Relaxed structures: HfZr2TaSe8

One point defect at a time was put into HfZr2TaSe8: Se vacancy (site 2 of 4); Zr vacancy (site 2 of 2); Hf-on-Zr antisite (site 2 of 2). The perfect cell has 24 atoms. Its lattice was held, and the atoms relaxed.

HfZr2TaSe8 (P2/m), relaxed in rVV10:
{"group": "P2/m", "cell": {"a": 6.483, "b": 3.733, "c": 12.409, "beta": 90.01}, "sites": [["Hf", "1e", 0.5, 0.5, 0], ["Se", "2m", 0.3255, 0, 0.1292], ["Se", "2m", 0.3331, 0, 0.6321], ["Se", "2n", 0.1604, 0.5, 0.8718], ["Se", "2n", 0.1669, 0.5, 0.3681], ["Ta", "1a", 0, 0, 0], ["Zr", "1c", 0, 0, 0.5], ["Zr", "1h", 0.5, 0.5, 0.5]]}

A neutral Se vacancy (site 2 of 4) in HfZr2TaSe8 (P2/m), 24-atom cell, relaxed in rVV10:
23
Lattice="0 -7.4651 0 6.4831 -3.7325 -0.0004 -0.0014 3.7325 12.4095" pbc="T T T"
Ta 0.024 -3.733 0.03
Se 2.138 -3.733 1.598
Se 5.446 -9.307 1.691
Se 5.446 -5.623 1.691
Se 1.103 -5.597 4.544
Se 1.103 -1.868 4.544
Se 4.321 -7.465 4.562
Se 4.321 -3.733 4.555
Zr 3.254 -5.597 6.205
Zr 0.012 -3.733 6.178
Zr 3.254 -1.868 6.205
Zr 0.008 0 6.156
Se 5.424 -5.591 7.815
Se 2.16 -3.733 7.838
Se 5.424 -1.875 7.815
Se 2.145 0 7.824
Se 4.237 0 10.436
Se 4.358 -3.733 10.899
Se 1.048 -1.982 11.065
Se 1.048 1.982 11.065
Hf 3.457 -1.63 12.304
Hf 3.457 1.63 12.304
Ta 5.994 0 12.391

A neutral Zr vacancy (site 2 of 2) in HfZr2TaSe8 (P2/m), 24-atom cell, relaxed in rVV10 (doubtful: the cell, or its vacuum, may be too small for this result):
23
Lattice="0 -7.4651 0 6.4831 -3.7325 -0.0004 -0.0014 3.7325 12.4095" pbc="T T T"
Se 5.324 -9.331 1.451
Se 5.372 -5.598 1.542
Se 2.002 -7.467 1.58
Se 2.002 -3.729 1.58
Se 0.108 -5.581 4.356
Se 4.701 -7.602 4.619
Se 4.711 -3.582 4.603
Se 1.184 -1.878 4.73
Zr 3.275 -1.871 6.36
Zr 0.119 -3.648 6.587
Zr 0.12 -0.08 6.571
Se 2.416 -3.898 7.712
Se 2.427 0.19 7.672
Se 5.448 -5.59 7.993
Se 5.492 -1.87 8.02
Se 4.261 -3.721 10.773
Se 0.972 -1.865 10.768
Se 4.26 -0.01 10.771
Se 0.951 1.866 10.764
Ta 6.387 -3.738 12.334
Ta 6.387 0.007 12.332
Hf 3.155 -1.866 12.407
Hf 3.119 1.867 12.357

A neutral Hf-on-Zr antisite (site 2 of 2) in HfZr2TaSe8 (P2/m), 24-atom cell, relaxed in rVV10:
{"group": "C2/m", "cell": {"a": 12.966, "b": 7.465, "c": 14.0, "beta": 117.58}, "sites": [["Hf", "2c", 0, 0, 0.5], ["Hf", "4i", 0.25, 0, 0], ["Se", "4i", 0.0999, 0, 0.3688], ["Se", "4i", 0.1007, 0.5, 0.3682], ["Se", "4i", 0.1443, 0, 0.1283], ["Se", "4i", 0.1443, 0.5, 0.1282], ["Se", "8j", 0.0982, 0.25, 0.8709], ["Se", "8j", 0.1486, 0.2483, 0.6314], ["Ta", "4g", 0, 0.2501, 0], ["Zr", "2d", 0, 0.5, 0.5], ["Zr", "4f", 0.25, 0.25, 0.5]]}
